Relaxed structures from a DFT study of As on Al's site in AlSb (F-43m)

They can include metastable forms and reference structures, such as a clean host or a free molecule. Learned potentials proposed many of the starting structures, and made any amorphous part.

A periodic cell (63 Al, 1 As and 64 Sb atoms), relaxed in r2SCAN+rVV10:
128
Lattice="-12.3163 0 12.3163 0 12.3163 12.3163 -12.3163 12.3163 0" pbc="T T T"
Al -3.087 3.081 0.021
Al -3.112 0.009 3.109
Al -6.166 3.096 3.083
Al -0.024 3.079 3.08
Al -9.24 6.178 3.076
Al -9.238 12.294 3.078
Sb -4.62 4.633 4.62
Sb -7.698 7.713 4.617
Sb -10.791 10.776 4.619
Sb -13.869 13.859 4.628
Al -6.158 -0.001 6.158
Al -9.233 3.096 6.152
Al -3.083 3.095 6.164
Al -6.158 6.174 6.159
Al -9.243 9.245 6.158
Al -12.329 12.313 6.161
Al -6.159 12.304 6.158
Al -9.241 15.373 6.155
Al -12.313 18.463 6.15
Sb -7.696 4.633 7.697
Sb -10.785 7.704 7.693
Sb -4.615 7.709 7.701
Sb -13.869 10.773 7.697
Sb -7.702 10.774 7.705
Sb -10.787 13.846 7.702
Sb -16.937 13.864 7.694
Sb -13.857 16.945 7.705
Al -9.207 0.009 9.205
Al -12.295 3.081 9.23
Al -6.151 3.094 9.233
Al -9.236 6.176 9.232
Al -3.073 6.175 9.243
Al -12.326 9.236 9.236
Al -6.158 9.241 9.244
Al -15.397 12.324 9.234
Al -9.244 12.312 9.243
Al -3.082 12.296 9.236
Al -12.316 15.4 9.238
Al -6.159 15.376 9.239
Al -9.233 18.461 9.232
Sb -10.772 4.63 10.768
Sb -13.862 7.689 10.77
Sb -7.696 7.702 10.784
Sb -16.933 10.773 10.764
Sb -10.784 10.771 10.78
Sb -4.623 10.777 10.79
Sb -20.003 13.858 10.763
Sb -13.855 13.861 10.776
Sb -7.706 13.851 10.786
Sb -16.926 16.944 10.777
Sb -10.78 16.941 10.78
Sb -13.849 20.029 10.784
Al -9.234 3.08 12.291
Al -12.319 6.159 12.313
Al -15.392 9.239 12.309
Al -9.24 9.237 12.322
Al -3.101 9.221 12.323
Al -18.468 12.314 12.304
Al -12.314 12.322 12.317
Al -6.165 12.316 12.327
Al -15.391 15.4 12.317
Al -9.238 15.403 12.319
Al -18.483 18.463 12.319
Al -12.315 18.483 12.318
As -12.321 24.603 12.313
Sb -16.936 7.705 13.847
Sb -20.011 10.777 13.841
Sb -16.926 13.846 13.847
Sb -13.864 4.63 13.859
Sb -10.774 7.687 13.858
Sb -13.848 10.773 13.853
Sb -7.701 10.773 13.866
Sb -23.049 13.903 13.898
Sb -10.773 13.861 13.859
Sb -4.632 13.861 13.868
Sb -20.016 16.914 13.851
Sb -13.85 16.94 13.855
Sb -7.703 16.949 13.857
Sb -16.946 19.994 13.86
Sb -10.781 20.031 13.851
Sb -13.949 23.023 13.948
Al -15.399 6.175 15.397
Al -18.472 9.244 15.389
Al -12.308 9.235 15.395
Al -15.387 12.313 15.393
Al -9.233 12.324 15.4
Al -18.476 15.373 15.391
Al -12.311 15.403 15.396
Al -21.558 18.451 15.392
Al -15.401 18.46 15.399
Al -18.48 21.541 15.398
Al -12.324 21.536 15.416
Sb -13.848 7.702 16.938
Sb -16.928 10.774 16.932
Sb -10.765 10.773 16.934
Sb -20.016 13.836 16.931
Sb -13.844 13.852 16.93
Sb -7.695 13.865 16.939
Sb -23.098 16.913 16.933
Sb -16.938 16.913 16.934
Sb -10.774 16.95 16.93
Sb -20.018 19.993 16.931
Sb -13.863 19.993 16.945
Sb -16.949 23.082 16.947
Al -15.388 9.242 18.477
Al -12.305 12.315 18.47
Al -15.394 15.377 18.475
Al -18.477 18.454 18.472
Al -12.321 18.465 18.482
Al -21.55 21.54 18.471
Al -15.401 21.541 18.476
Sb -13.843 10.777 20.013
Sb -16.934 13.839 20.015
Sb -10.764 13.861 20.003
Sb -20.015 16.912 20.011
Sb -13.855 16.917 20.013
Sb -23.089 19.994 20.003
Sb -16.934 19.993 20.013
Sb -20.001 23.082 20.001
Al -24.626 21.537 21.534
Al -18.47 21.541 21.548
Al -15.395 18.454 21.554
Sb -13.904 13.908 23.045
Sb -23 23.022 23.001
Sb -16.936 16.916 23.094
Sb -20.003 19.994 23.085
Al -18.466 18.466 24.628
Al -21.531 21.536 24.625

A periodic cell (63 Al, 1 As and 64 Sb atoms, charge -2), relaxed in r2SCAN+rVV10:
128
Lattice="-12.3163 0 12.3163 0 12.3163 12.3163 -12.3163 12.3163 0" pbc="T T T"
As -11.688 11.616 0.632
Al -12.309 9.278 3.048
Al -0.024 3.076 3.06
Sb -4.627 4.626 4.619
Sb -7.704 7.711 4.614
Sb -10.765 10.785 4.612
Sb -13.869 13.853 4.616
Al -12.319 12.307 6.149
Al -9.228 15.376 6.149
Al -3.083 3.083 6.155
Al -6.161 6.176 6.157
Al -9.252 9.245 6.163
Al -6.115 12.306 6.204
Sb -7.699 4.629 7.693
Sb -10.776 7.684 7.7
Sb -4.618 7.711 7.698
Sb -13.865 10.767 7.688
Sb -7.7 10.767 7.706
Sb -16.943 13.856 7.689
Sb -10.785 13.852 7.695
Sb -13.864 16.941 7.698
Al -6.161 3.084 9.234
Al -9.253 6.143 9.248
Al -3.077 6.174 9.241
Al -12.326 9.224 9.232
Al -15.404 12.312 9.228
Al -9.239 12.318 9.24
Al -12.317 15.404 9.234
Al -6.159 9.244 9.251
Sb -10.812 4.585 10.743
Sb -4.609 10.8 10.749
Sb -13.862 7.677 10.771
Sb -7.697 7.68 10.78
Sb -16.943 10.767 10.768
Sb -10.784 10.767 10.772
Sb -20.015 13.854 10.765
Sb -13.864 13.859 10.77
Sb -7.697 13.852 10.784
Sb -16.936 16.943 10.77
Sb -10.778 16.946 10.774
Sb -13.857 20.026 10.776
Al -9.257 3.077 12.291
Al -12.321 6.125 12.313
Al -15.401 9.225 12.308
Al -9.242 9.225 12.314
Al -3.124 9.231 12.297
Al -21.583 9.277 12.323
Al -18.483 12.307 12.314
Al -12.324 12.314 12.311
Al -6.146 12.31 12.324
Al -15.399 15.405 12.316
Al -9.238 15.405 12.316
Al -18.488 18.454 12.333
Al -12.313 18.488 12.321
Sb -13.889 4.585 13.823
Sb -10.785 7.679 13.849
Sb -16.935 13.851 13.848
Sb -4.613 13.896 13.824
Sb -20.024 16.904 13.847
Sb -16.945 19.994 13.85
Sb -16.933 7.684 13.857
Sb -20.016 10.781 13.868
Sb -13.862 10.768 13.853
Sb -7.709 10.774 13.853
Sb -10.787 13.862 13.851
Sb -13.861 16.946 13.857
Sb -7.699 16.947 13.859
Sb -10.779 20.026 13.853
Sb -22.993 13.937 13.956
Sb -14.045 22.971 13.986
Al -15.387 6.142 15.382
Al -18.467 9.243 15.385
Al -12.321 9.223 15.393
Al -6.163 9.229 15.388
Al -21.532 12.333 15.414
Al -15.394 12.319 15.398
Al -9.245 12.32 15.397
Al -3.137 12.347 15.4
Al -18.483 15.376 15.404
Al -12.32 15.406 15.4
Al -6.159 15.4 15.382
Al -21.562 18.448 15.389
Al -15.385 18.493 15.415
Al -9.249 18.488 15.385
Sb -13.855 7.678 16.938
Sb -16.927 10.767 16.937
Sb -10.787 10.771 16.931
Sb -13.851 13.854 16.942
Sb -7.701 13.865 16.934
Sb -23.103 16.903 16.926
Sb -16.932 16.925 16.925
Sb -10.774 16.948 16.935
Sb -20.022 19.999 16.927
Sb -13.811 20.007 16.944
Sb -16.951 23.092 16.937
Sb -19.967 13.823 16.98
Al -15.381 9.245 18.477
Al -9.245 9.227 18.473
Al -12.312 12.312 18.493
Al -6.166 12.308 18.466
Al -15.404 15.39 18.487
Al -9.251 15.402 18.477
Al -12.333 18.447 18.503
Al -24.616 18.452 18.464
Al -18.48 18.459 18.471
Al -15.393 21.535 18.451
Sb -13.886 10.801 20.028
Sb -10.807 13.896 20.021
Sb -20.026 16.926 20.018
Sb -13.852 16.9 20.039
Sb -23.1 19.992 20.006
Sb -16.945 20.014 20.004
Sb -20.011 23.092 19.997
Sb -16.899 13.835 20.054
Al -12.335 9.23 21.51
Al -9.231 12.346 21.498
Al -18.467 15.389 21.549
Al -15.411 18.457 21.539
Al -12.447 15.289 21.648
Al -21.536 18.493 21.567
Al -18.498 21.536 21.556
Al -15.294 12.421 21.658
Sb -22.962 22.97 22.903
Sb -16.911 16.899 23.096
Sb -20.004 20.008 23.138
Sb -13.633 13.621 23.317
Al -15.301 15.29 24.504
Al -18.447 18.445 24.617

A periodic cell (63 Al, 1 As and 64 Sb atoms, charge -1, atomic moments summing to 0.4 μB), relaxed in r2SCAN+rVV10:
128
Lattice="-12.3163 0 12.3163 0 12.3163 12.3163 -12.3163 12.3163 0" pbc="T T T"
Al -3.091 3.095 0.018
Al -3.117 0.016 3.132
Al -6.163 3.094 3.083
Al -9.245 6.18 3.072
Al -12.324 9.222 3.117
Sb -4.619 4.636 4.622
Sb -7.7 7.713 4.615
Sb -10.776 10.788 4.609
Sb -13.857 13.874 4.62
Al -12.329 12.312 6.148
Al -6.197 12.305 6.12
Al -9.246 15.378 6.136
Al -9.236 3.094 6.156
Al -3.08 3.091 6.162
Al -6.158 6.179 6.16
Al -9.253 9.243 6.153
Sb -7.695 4.635 7.698
Sb -10.791 7.692 7.688
Sb -4.615 7.717 7.703
Sb -13.867 10.771 7.691
Sb -7.71 10.773 7.697
Sb -16.942 13.858 7.691
Sb -10.789 13.853 7.693
Sb -13.864 16.952 7.703
Al -12.3 3.092 9.229
Al -6.154 3.091 9.237
Al -9.248 6.163 9.239
Al -12.33 9.228 9.232
Al -6.159 9.253 9.247
Al -21.5 12.33 9.204
Al -15.402 12.316 9.23
Al -9.249 12.315 9.235
Al -12.32 15.403 9.232
Al -6.163 15.377 9.225
Al -3.066 6.192 9.252
Sb -10.763 4.609 10.782
Sb -13.861 7.679 10.772
Sb -7.706 7.703 10.773
Sb -16.939 10.77 10.766
Sb -10.791 10.772 10.773
Sb -4.612 10.786 10.786
Sb -20.011 13.874 10.777
Sb -13.864 13.862 10.769
Sb -7.709 13.854 10.778
Sb -10.784 16.945 10.775
Sb -16.931 16.952 10.769
Sb -13.845 20.057 10.788
As -0.312 11.974 12.01
Al -12.322 6.137 12.312
Al -6.201 6.125 12.315
Al -21.513 9.221 12.311
Al -15.399 9.228 12.305
Al -9.248 9.235 12.318
Al -18.482 12.312 12.303
Al -12.322 12.323 12.311
Al -6.164 12.317 12.321
Al -15.401 15.404 12.313
Al -9.242 15.407 12.314
Al -12.32 18.493 12.314
Al -6.157 18.458 12.303
Al -15.43 21.539 12.346
Al -21.617 15.325 12.352
Sb -23.221 13.73 13.727
Sb -16.943 7.692 13.844
Sb -13.857 10.771 13.843
Sb -16.938 13.852 13.845
Sb -20.049 16.891 13.838
Sb -13.858 16.945 13.85
Sb -16.978 19.973 13.845
Sb -13.853 4.61 13.872
Sb -10.781 7.683 13.852
Sb -20.022 10.789 13.856
Sb -7.707 10.775 13.859
Sb -10.782 13.866 13.853
Sb -4.63 13.861 13.868
Sb -7.706 16.946 13.859
Sb -10.782 20.038 13.85
Sb -13.999 22.982 14.016
Al -21.625 12.351 15.323
Al -24.597 15.326 15.331
Al -15.392 6.166 15.39
Al -18.478 9.244 15.38
Al -12.313 9.236 15.388
Al -6.168 9.221 15.391
Al -15.394 12.316 15.385
Al -9.239 12.326 15.396
Al -18.495 15.378 15.387
Al -12.319 15.408 15.394
Al -21.561 18.445 15.389
Al -15.415 18.466 15.392
Sb -13.86 7.708 16.933
Sb -16.935 10.774 16.923
Sb -10.771 10.775 16.931
Sb -20.054 13.83 16.895
Sb -13.851 13.852 16.927
Sb -7.698 13.865 16.938
Sb -23.112 16.892 16.901
Sb -16.945 16.912 16.927
Sb -10.774 16.947 16.928
Sb -20.022 19.993 16.927
Sb -13.866 19.986 16.942
Sb -16.96 23.081 16.947
Al -12.319 6.126 18.434
Al -15.387 9.256 18.479
Al -12.31 12.316 18.475
Al -6.164 12.308 18.47
Al -15.407 15.376 18.471
Al -18.481 18.454 18.469
Al -12.334 18.458 18.476
Al -21.556 21.536 18.469
Al -15.404 21.539 18.471
Sb -13.848 10.787 20.026
Sb -16.974 13.831 19.975
Sb -10.763 13.859 20.009
Sb -20.025 16.913 20.004
Sb -13.859 16.915 20.005
Sb -23.105 19.974 19.973
Sb -16.937 19.991 20.011
Sb -20.001 23.081 19.992
Al -15.42 12.33 21.533
Al -21.557 18.468 21.536
Al -24.601 21.541 21.524
Al -18.477 21.538 21.547
Al -15.399 18.448 21.551
Sb -13.957 13.961 22.997
Sb -22.931 22.982 22.957
Sb -16.946 16.916 23.09
Sb -20.005 19.986 23.085

A periodic cell (63 Al, 1 As and 64 Sb atoms, charge +1, atomic moments summing to 0.5 μB), relaxed in r2SCAN+rVV10:
128
Lattice="-12.3163 0 12.3163 0 12.3163 12.3163 -12.3163 12.3163 0" pbc="T T T"
Al -3.096 3.095 0.034
Al -9.218 9.219 0.025
Al -3.105 0.033 3.106
Al -6.164 3.091 3.083
Al -0.04 3.093 3.093
Al -9.236 6.159 3.081
Al -3.086 6.169 3.082
Al -12.289 9.218 3.101
Al -6.156 9.235 3.083
Al -9.226 12.28 3.091
Sb -4.621 4.628 4.618
Sb -7.698 7.697 4.618
Sb -10.778 10.775 4.631
Sb -13.86 13.857 4.636
Al -9.231 3.089 6.149
Al -6.158 0.008 6.158
Al -3.088 3.09 6.165
Al -12.315 6.156 6.167
Al -6.159 6.162 6.158
Al -15.393 9.235 6.169
Al -9.23 9.235 6.164
Al -3.085 9.235 6.154
Al -12.319 12.314 6.17
Al -9.242 15.388 6.159
Sb -7.699 4.627 7.694
Sb -10.777 7.703 7.699
Sb -4.619 7.697 7.698
Sb -13.859 10.778 7.706
Sb -7.695 10.78 7.699
Sb -16.937 13.861 7.702
Sb -10.779 13.854 7.702
Sb -13.855 16.94 7.699
Al -9.211 0.033 9.21
Al -12.278 3.093 9.222
Al -6.155 3.093 9.232
Al -15.39 6.158 9.242
Al -9.232 6.169 9.233
Al -3.08 6.161 9.237
Al -18.466 9.235 9.235
Al -12.314 9.241 9.239
Al -6.16 9.235 9.234
Al -0.024 9.219 9.217
Al -15.393 12.325 9.24
Al -9.237 12.316 9.238
Al -3.09 12.282 9.225
Al -12.318 15.398 9.237
Al -6.163 15.387 9.238
Al -9.235 18.468 9.234
Sb -10.776 4.634 10.776
Sb -13.856 7.705 10.777
Sb -7.697 7.701 10.78
Sb -16.929 10.778 10.77
Sb -10.777 10.781 10.778
Sb -4.627 10.775 10.78
Sb -20 13.858 10.774
Sb -13.854 13.863 10.779
Sb -7.702 13.855 10.78
Sb -16.934 16.941 10.779
Sb -10.775 16.934 10.774
Sb -13.852 20.009 10.78
Al -9.225 3.092 12.28
Al -18.47 6.156 12.315
Al -12.317 6.171 12.316
Al -6.163 6.157 12.318
Al -15.396 9.242 12.316
Al -9.238 9.242 12.315
Al -3.097 9.22 12.294
Al -18.463 12.315 12.313
Al -12.317 12.321 12.316
Al -6.168 12.315 12.319
Al -15.395 15.399 12.316
Al -9.238 15.399 12.317
Al -12.316 18.465 12.317
As -12.318 24.625 12.315
Sb -13.859 4.634 13.855
Sb -16.937 7.702 13.853
Sb -10.777 7.705 13.855
Sb -20.004 10.776 13.851
Sb -13.856 10.781 13.853
Sb -7.703 10.777 13.861
Sb -23.054 13.9 13.898
Sb -16.93 13.855 13.853
Sb -10.778 13.861 13.852
Sb -4.633 13.858 13.858
Sb -20.02 16.925 13.86
Sb -13.857 16.934 13.86
Sb -7.699 16.941 13.853
Sb -16.937 20.012 13.867
Sb -10.779 20.007 13.853
Sb -13.912 23.047 13.917
Al -9.244 6.158 15.389
Al -12.319 9.242 15.393
Al -6.167 9.236 15.399
Al -15.394 12.316 15.394
Al -9.239 12.323 15.393
Al -18.473 15.387 15.392
Al -12.314 15.397 15.395
Al -15.396 18.468 15.4
Sb -13.856 7.702 16.933
Sb -16.935 10.78 16.934
Sb -10.774 10.778 16.927
Sb -20.021 13.855 16.929
Sb -13.852 13.854 16.93
Sb -7.697 13.859 16.931
Sb -23.091 16.925 16.928
Sb -16.937 16.925 16.935
Sb -10.779 16.941 16.934
Sb -20.015 20.002 16.934
Sb -13.862 20.011 16.941
Sb -16.937 23.083 16.942
Al -12.319 6.157 18.468
Al -9.237 9.236 18.464
Al -18.473 12.318 18.475
Al -12.314 12.314 18.464
Al -15.391 15.389 18.47
Al -18.475 18.465 18.474
Sb -13.854 10.775 20.003
Sb -16.926 13.859 20.02
Sb -10.773 13.857 19.997
Sb -20.015 16.926 20.011
Sb -13.861 16.924 20.02
Sb -23.084 20.011 20.009
Sb -16.934 20.003 20.014
Sb -20.01 23.083 20.008
Sb -23.034 23.047 23.034
Sb -13.897 13.904 23.051
Sb -16.933 16.925 23.084
Sb -20.011 20.012 23.084

A periodic cell (26 Al, 1 As and 27 Sb atoms, charge -2), relaxed in r2SCAN+rVV10:
54
Lattice="9.2372 0 -9.2372 0 9.2372 -9.2372 9.2372 9.2372 0" pbc="T T T"
Al 12.204 12.212 -18.355
Sb 10.488 10.54 -17.231
Sb 13.808 13.817 -16.963
Sb 16.742 16.856 -16.728
Al 12.185 9.351 -15.53
Al 9.36 12.214 -15.511
Al 15.36 12.333 -15.378
Al 12.338 15.367 -15.375
Al 9.214 6.174 -15.343
Al 6.136 9.292 -15.308
Sb 10.789 7.734 -13.863
Sb 13.813 10.741 -13.899
Sb 10.749 13.821 -13.901
Sb 7.73 10.842 -13.847
Sb 16.954 13.818 -13.811
Sb 13.887 16.924 -13.83
Al 12.333 12.332 -12.353
Al 6.189 6.148 -12.29
Al 12.309 6.193 -12.296
Al 15.396 9.244 -12.312
Al 3.17 9.283 -12.335
Al 9.241 9.26 -12.316
Al 6.204 12.36 -12.272
Al 9.27 15.429 -12.313
Sb 10.982 16.866 -10.95
Sb 10.812 4.621 -10.751
Sb 7.717 7.715 -10.761
Sb 13.852 7.718 -10.759
Sb 10.789 10.808 -10.768
Sb 16.891 10.807 -10.809
Sb 13.899 13.821 -10.763
Sb 4.632 10.84 -10.746
Sb 7.727 13.92 -10.747
Al 3.136 6.174 -9.259
Al 6.198 3.069 -9.196
Al 9.249 6.154 -9.224
Al 15.39 6.186 -9.211
Al 6.162 9.258 -9.234
Al 12.318 9.255 -9.224
Al 9.246 12.348 -9.226
Sb 7.722 4.622 -7.658
Sb 4.617 7.734 -7.682
Sb 10.794 7.705 -7.678
Sb 7.707 10.808 -7.683
Sb 13.85 10.805 -7.664
Sb 10.778 13.928 -7.698
Al 6.18 6.195 -6.157
Al 9.251 9.256 -6.152
Al 3.083 3.144 -6.149
Sb 4.644 4.66 -4.591
Sb 7.718 7.721 -4.615
Sb 10.812 10.8 -4.616
Al 0.039 3.061 -3.03
As 8.587 8.447 -0.632

A periodic cell (26 Al, 1 As and 27 Sb atoms, charge -2), relaxed in r2SCAN+rVV10:
54
Lattice="9.2372 0 -9.2372 0 9.2372 -9.2372 9.2372 9.2372 0" pbc="T T T"
Al 12.173 12.211 -18.364
Sb 10.47 10.568 -17.189
Sb 13.754 13.815 -16.94
Sb 16.727 16.868 -16.758
Al 12.181 9.377 -15.509
Al 9.376 12.262 -15.465
Al 9.204 6.203 -15.351
Al 15.348 12.353 -15.375
Al 12.307 15.388 -15.348
Sb 10.776 7.757 -13.856
Sb 13.793 10.784 -13.881
Sb 7.724 10.868 -13.839
Sb 16.946 13.841 -13.815
Sb 10.708 13.897 -13.832
Sb 13.898 16.945 -13.844
Al 9.26 3.072 -12.269
Al 6.188 6.173 -12.287
Al 12.297 6.214 -12.29
Al 9.234 9.288 -12.307
Al 15.377 9.286 -12.309
Al 6.195 12.383 -12.264
Al 12.315 12.381 -12.336
Sb 11.049 16.898 -10.934
Sb 10.795 4.636 -10.75
Sb 7.711 7.742 -10.752
Sb 13.847 7.739 -10.753
Sb 10.784 10.835 -10.76
Sb 16.906 10.8 -10.786
Sb 4.623 10.861 -10.745
Sb 13.917 13.839 -10.749
Sb 7.701 13.936 -10.721
Al 6.215 3.083 -9.182
Al 3.163 6.189 -9.237
Al 9.239 6.173 -9.218
Al 15.33 6.168 -9.183
Al 6.15 9.281 -9.226
Al 12.315 9.278 -9.218
Al 9.241 12.371 -9.217
Sb 10.788 7.724 -7.677
Sb 4.62 7.761 -7.654
Sb 7.697 10.832 -7.68
Sb 13.848 10.83 -7.661
Sb 10.777 13.952 -7.695
Sb 7.728 4.643 -7.638
Al 9.245 9.279 -6.156
Al 6.147 0.079 -6.083
Al 3.079 3.168 -6.147
Al 6.183 6.215 -6.14
Sb 4.635 4.682 -4.583
Sb 7.705 7.766 -4.608
Sb 10.806 10.823 -4.62
Al 3.185 0.074 -3.122
Al 9.22 6.298 -2.979
As 8.624 8.435 -0.65

A periodic cell (63 Al, 1 As and 64 Sb atoms, charge -1, atomic moments summing to 0.4 μB), relaxed in r2SCAN+rVV10:
128
Lattice="-12.3163 0 12.3163 0 12.3163 12.3163 -12.3163 12.3163 0" pbc="T T T"
Al -3.072 3.079 0.052
Al -3.103 0.043 3.136
Al -6.162 3.091 3.086
Al -9.24 6.177 3.076
Al -12.303 9.237 3.106
Sb -4.617 4.633 4.621
Sb -7.699 7.715 4.618
Sb -10.762 10.812 4.596
Sb -13.831 13.896 4.611
Al -9.257 9.252 6.144
Al -12.329 12.314 6.143
Al -6.206 12.315 6.114
Al -9.23 3.091 6.156
Al -3.074 3.085 6.157
Al -6.156 6.174 6.16
Al -15.394 9.23 6.166
Sb -7.695 4.633 7.7
Sb -10.784 7.698 7.693
Sb -4.618 7.716 7.702
Sb -13.86 10.783 7.701
Sb -7.713 10.778 7.691
Sb -16.943 13.862 7.69
Sb -10.786 13.857 7.688
Sb -13.862 16.948 7.697
Al -9.18 0.041 9.216
Al -12.266 3.074 9.249
Al -6.159 3.085 9.243
Al -9.25 6.154 9.245
Al -3.072 6.175 9.245
Al -18.466 9.23 9.239
Al -12.326 9.232 9.236
Al -6.175 9.244 9.243
Al -15.399 12.327 9.233
Al -9.25 12.318 9.234
Al -3.114 12.325 9.208
Al -12.316 15.403 9.23
Al -6.16 15.381 9.228
Sb -10.745 4.599 10.806
Sb -13.856 7.683 10.779
Sb -7.711 7.695 10.778
Sb -16.932 10.784 10.773
Sb -10.788 10.775 10.778
Sb -4.634 10.781 10.775
Sb -20.02 13.896 10.803
Sb -13.857 13.868 10.775
Sb -7.711 13.858 10.778
Sb -16.936 16.947 10.771
Sb -10.778 16.946 10.773
Sb -13.855 20.037 10.779
As -0.767 11.505 11.554
Al -12.321 6.13 12.313
Al -6.204 6.117 12.318
Al -21.523 9.236 12.33
Al -15.398 9.232 12.309
Al -9.247 9.232 12.322
Al -3.117 9.223 12.33
Al -18.488 12.315 12.306
Al -12.321 12.323 12.316
Al -6.174 12.309 12.316
Al -15.402 15.404 12.317
Al -9.24 15.407 12.316
Al -12.325 18.483 12.307
Al -21.646 15.297 12.422
Sb -23.319 13.655 13.631
Sb -16.945 13.86 13.848
Sb -20.05 16.899 13.847
Sb -16.985 19.972 13.839
Sb -10.784 20.028 13.847
Sb -13.829 4.601 13.891
Sb -16.94 7.697 13.851
Sb -10.782 7.682 13.854
Sb -20.035 10.813 13.872
Sb -13.861 10.778 13.85
Sb -7.706 10.772 13.865
Sb -10.778 13.866 13.856
Sb -4.639 13.851 13.867
Sb -13.859 16.945 13.855
Sb -7.7 16.946 13.859
Sb -13.986 23.017 13.985
Al -21.666 12.423 15.283
Al -24.527 15.299 15.303
Al -15.386 6.159 15.388
Al -12.313 9.235 15.387
Al -18.487 9.253 15.377
Al -15.401 12.324 15.388
Al -9.234 12.325 15.399
Al -18.494 15.391 15.396
Al -12.316 15.408 15.394
Al -21.554 18.454 15.398
Al -15.414 18.478 15.39
Al -18.475 21.538 15.394
Sb -13.859 7.706 16.93
Sb -16.944 10.781 16.923
Sb -10.767 10.772 16.928
Sb -20.06 13.84 16.891
Sb -13.853 13.862 16.926
Sb -7.693 13.863 16.941
Sb -23.106 16.902 16.902
Sb -16.936 16.924 16.931
Sb -10.772 16.947 16.934
Sb -20.016 20.005 16.934
Sb -13.86 20.002 16.941
Sb -16.938 23.083 16.943
Al -12.317 6.123 18.431
Al -15.394 9.251 18.467
Al -12.316 12.31 18.461
Al -21.556 15.391 18.455
Al -15.405 15.382 18.477
Al -18.476 18.462 18.473
Al -12.328 18.459 18.486
Al -21.555 21.539 18.476
Al -18.474 24.618 18.474
Sb -13.859 10.788 20.004
Sb -16.981 13.838 19.971
Sb -10.764 13.85 19.997
Sb -20.019 16.924 20.012
Sb -13.851 16.902 20.029
Sb -23.112 19.977 19.968
Sb -16.931 19.996 20.018
Sb -20.004 23.084 20.011
Al -12.304 9.229 21.52
Al -21.559 18.479 21.535
Al -15.39 18.452 21.559
Sb -13.928 13.916 23.027
Sb -22.962 23.019 22.97
Sb -16.922 16.904 23.097
Sb -20.007 20.001 23.089
Al -18.464 18.46 24.621

A periodic cell (AlSb), relaxed in HSE06:
{"group": "F-43m", "cell": {"a": 6.158}, "sites": [["Al", "4c", 0.25, 0.25, 0.25], ["Sb", "4a", 0, 0, 0]]}

A periodic cell (26 Al, 1 As and 27 Sb atoms, charge +2), relaxed in HSE06:
54
Lattice="9.2372 0 -9.2372 0 9.2372 -9.2372 9.2372 9.2372 0" pbc="T T T"
Sb 10.825 10.817 -16.879
Sb 13.87 13.874 -16.912
Sb 16.931 16.914 -16.931
Sb 13.86 10.811 -13.852
Sb 16.918 13.872 -13.864
Sb 13.857 16.937 -13.854
Sb 10.78 7.697 -13.826
Sb 7.702 10.771 -13.837
Sb 10.798 13.872 -13.843
Al 6.164 6.176 -12.309
Al 9.238 9.236 -12.299
Al 12.302 12.31 -12.297
Sb 10.772 4.636 -10.77
Sb 7.698 7.704 -10.772
Sb 13.83 7.694 -10.781
Sb 4.632 10.772 -10.767
Sb 10.774 10.774 -10.771
Sb 16.89 10.807 -10.827
Sb 7.695 13.826 -10.779
Sb 13.845 13.873 -10.794
Sb 10.778 16.914 -10.783
As 9.242 0.042 -9.232
Al 6.131 3.106 -9.189
Al 3.097 6.138 -9.17
Al 9.236 6.175 -9.237
Al 6.172 9.236 -9.233
Al 12.303 9.234 -9.239
Al 9.237 12.301 -9.236
Sb 7.701 4.636 -7.705
Sb 4.643 7.698 -7.693
Sb 10.775 7.702 -7.7
Sb 7.703 10.773 -7.699
Sb 13.842 10.771 -7.706
Sb 10.779 13.829 -7.695
Al 3.089 3.07 -6.152
Al 6.147 6.134 -6.153
Al 12.312 6.178 -6.162
Al 9.237 9.233 -6.172
Al 6.178 12.311 -6.172
Al 6.145 0.048 -6.144
Al 9.179 3.111 -6.124
Al 0.068 6.137 -6.137
Al 3.114 9.169 -6.119
Sb 4.617 4.605 -4.619
Sb 7.693 7.692 -4.649
Sb 10.772 10.771 -4.636
Al 3.093 0.048 -3.092
Al 0.056 3.107 -3.109
Al 6.147 3.07 -3.085
Al 3.086 6.134 -3.086
Al 9.167 6.135 -3.099
Al 6.126 9.162 -3.114
Al 6.14 6.135 -0.068
Al 3.109 3.11 -0.049

A periodic cell (26 Al, 1 As and 27 Sb atoms, charge +1, net moment 1 μB), relaxed in HSE06:
54
Lattice="9.2372 0 -9.2372 0 9.2372 -9.2372 9.2372 9.2372 0" pbc="T T T"
Sb 10.802 10.821 -16.907
Sb 13.854 13.857 -16.924
Sb 16.872 16.904 -16.862
Sb 13.855 10.784 -13.856
Sb 10.785 13.855 -13.858
Sb 16.926 13.858 -13.852
Sb 13.856 16.925 -13.854
Sb 10.775 7.697 -13.837
Sb 7.699 10.774 -13.836
Al 6.164 6.164 -12.31
Al 9.24 9.237 -12.302
Al 6.159 12.319 -12.312
Al 12.313 12.312 -12.311
Sb 10.775 4.641 -10.773
Sb 7.697 7.702 -10.775
Sb 13.844 7.697 -10.773
Sb 4.634 10.775 -10.773
Sb 10.778 10.781 -10.776
Sb 16.904 10.834 -10.808
Sb 7.702 13.852 -10.771
Sb 13.858 13.858 -10.786
Sb 10.849 16.903 -10.84
Al 6.141 3.098 -9.199
Al 3.097 6.143 -9.21
Al 9.238 6.175 -9.236
Al 6.169 9.237 -9.233
Al 12.306 9.236 -9.239
Al 9.238 12.308 -9.236
As 9.234 18.467 -9.24
Sb 7.699 4.641 -7.701
Sb 4.633 7.697 -7.699
Sb 10.778 7.701 -7.697
Sb 7.698 10.78 -7.696
Sb 13.842 10.774 -7.7
Sb 10.773 13.851 -7.702
Al 6.15 6.148 -6.15
Al 12.312 6.164 -6.161
Al 9.235 9.235 -6.169
Al 6.164 12.313 -6.161
Al 12.314 12.316 -6.161
Al 6.131 0.032 -6.128
Al 9.193 3.095 -6.142
Al 0.028 6.144 -6.139
Al 3.088 9.194 -6.147
Sb 4.617 4.608 -4.619
Sb 7.7 7.695 -4.633
Sb 10.775 10.773 -4.635
Al 3.108 0.032 -3.105
Al 0.042 3.097 -3.096
Al 3.089 6.148 -3.084
Al 9.212 6.145 -3.092
Al 6.15 9.197 -3.088
Al 3.094 3.095 -0.038
Al 6.145 6.145 -0.023
